Relaxed structures: NbAl3

In NbAl3, every Nb atom was replaced by Ti, Ta or W. Each began in the structure of NbAl3, and the atoms and the lattice relaxed within its symmetry.

WAl3 (I4/mmm), unstable to distortion according to a learned potential, relaxed in PBEsol (GPAW):
{"group": "I4/mmm", "cell": {"a": 3.815, "c": 8.223}, "sites": [["Al", "2b", 0, 0, 0.5], ["Al", "4d", 0, 0.5, 0.25], ["W", "2a", 0, 0, 0]]}
